Relaxed structures: TiMoAuAl

In TiMoAuAl, one Ti atom in 8 was replaced by Nb or Hf. All runs used one cell of 32 atoms, in which the atoms and the lattice relaxed.

TiMoAuAl (Pmmm), relaxed in PBEsol:
{"group": "Pmmm", "cell": {"a": 3.427, "b": 4.065, "c": 4.394}, "sites": [["Al", "1g", 0, 0.5, 0.5], ["Au", "1d", 0.5, 0, 0.5], ["Mo", "1f", 0.5, 0.5, 0], ["Ti", "1a", 0, 0, 0]]}

TiMoAuAl (Pmmm), relaxed in HSE06:
{"group": "Pmmm", "cell": {"a": 3.393, "b": 4.12, "c": 4.425}, "sites": [["Al", "1g", 0, 0.5, 0.5], ["Au", "1d", 0.5, 0, 0.5], ["Mo", "1f", 0.5, 0.5, 0], ["Ti", "1a", 0, 0, 0]]}

Nb substituting for Ti in TiMoAuAl (Pmmm), 1 in 8, relaxed in r2SCAN:
{"group": "Fmmm", "cell": {"a": 8.872, "b": 13.746, "c": 16.426}, "sites": [["Al", "16j", 0.25, 0.25, 0.1254], ["Al", "16n", 0.2488, 0, 0.375], ["Au", "16k", 0.25, 0.1247, 0.25], ["Au", "16o", 0.2468, 0.1261, 0.5], ["Mo", "16m", 0, 0.125, 0.1255], ["Mo", "16m", 0, 0.1255, 0.3749], ["Nb", "4a", 0, 0, 0], ["Ti", "4b", 0, 0, 0.5], ["Ti", "8c", 0, 0.25, 0.25], ["Ti", "8h", 0, 0.2485, 0], ["Ti", "8i", 0, 0, 0.251]]}

Nb substituting for Ti in TiMoAuAl (Pmmm), 1 in 8, relaxed in PBEsol:
{"group": "Fmmm", "cell": {"a": 8.802, "b": 13.762, "c": 16.256}, "sites": [["Al", "16j", 0.25, 0.25, 0.1254], ["Al", "16n", 0.2487, 0, 0.375], ["Au", "16k", 0.25, 0.1247, 0.25], ["Au", "16o", 0.2468, 0.1261, 0.5], ["Mo", "16m", 0, 0.125, 0.1255], ["Mo", "16m", 0, 0.1255, 0.3749], ["Nb", "4a", 0, 0, 0], ["Ti", "4b", 0, 0, 0.5], ["Ti", "8c", 0, 0.25, 0.25], ["Ti", "8h", 0, 0.2484, 0], ["Ti", "8i", 0, 0, 0.251]]}

Nb substituting for Ti in TiMoAuAl (Pmmm), 1 in 8, relaxed in HSE06:
{"group": "Fmmm", "cell": {"a": 8.853, "b": 13.639, "c": 16.475}, "sites": [["Al", "16j", 0.25, 0.25, 0.1254], ["Al", "16n", 0.2488, 0, 0.3751], ["Au", "16k", 0.25, 0.1245, 0.25], ["Au", "16o", 0.247, 0.126, 0.5], ["Mo", "16m", 0, 0.1251, 0.1253], ["Mo", "16m", 0, 0.1255, 0.3749], ["Nb", "4a", 0, 0, 0], ["Ti", "4b", 0, 0, 0.5], ["Ti", "8c", 0, 0.25, 0.25], ["Ti", "8h", 0, 0.2485, 0], ["Ti", "8i", 0, 0, 0.251]]}

Hf substituting for Ti in TiMoAuAl (Pmmm), 1 in 8, relaxed in r2SCAN:
{"group": "Fmmm", "cell": {"a": 8.871, "b": 13.761, "c": 16.505}, "sites": [["Al", "16j", 0.25, 0.25, 0.1255], ["Al", "16n", 0.2488, 0, 0.374], ["Au", "16k", 0.25, 0.1251, 0.25], ["Au", "16o", 0.2472, 0.1268, 0.5], ["Hf", "4a", 0, 0, 0], ["Mo", "16m", 0, 0.1251, 0.375], ["Mo", "16m", 0, 0.1271, 0.1274], ["Ti", "4b", 0, 0, 0.5], ["Ti", "8c", 0, 0.25, 0.25], ["Ti", "8h", 0, 0.249, 0], ["Ti", "8i", 0, 0, 0.2507]]}

Hf substituting for Ti in TiMoAuAl (Pmmm), 1 in 8, relaxed in PBEsol:
{"group": "Fmmm", "cell": {"a": 8.802, "b": 13.778, "c": 16.334}, "sites": [["Al", "16j", 0.25, 0.25, 0.1254], ["Al", "16n", 0.2486, 0, 0.374], ["Au", "16k", 0.25, 0.1251, 0.25], ["Au", "16o", 0.2471, 0.1268, 0.5], ["Hf", "4a", 0, 0, 0], ["Mo", "16m", 0, 0.1252, 0.375], ["Mo", "16m", 0, 0.1271, 0.1274], ["Ti", "4b", 0, 0, 0.5], ["Ti", "8c", 0, 0.25, 0.25], ["Ti", "8h", 0, 0.2489, 0], ["Ti", "8i", 0, 0, 0.2507]]}

Hf substituting for Ti in TiMoAuAl (Pmmm), 1 in 8, relaxed in HSE06:
{"group": "Fmmm", "cell": {"a": 8.867, "b": 13.647, "c": 16.555}, "sites": [["Al", "16j", 0.25, 0.25, 0.1256], ["Al", "16n", 0.2489, 0, 0.374], ["Au", "16k", 0.25, 0.125, 0.25], ["Au", "16o", 0.247, 0.127, 0.5], ["Hf", "4a", 0, 0, 0], ["Mo", "16m", 0, 0.1249, 0.375], ["Mo", "16m", 0, 0.1274, 0.1275], ["Ti", "4b", 0, 0, 0.5], ["Ti", "8c", 0, 0.25, 0.25], ["Ti", "8h", 0, 0.2491, 0], ["Ti", "8i", 0, 0, 0.2507]]}
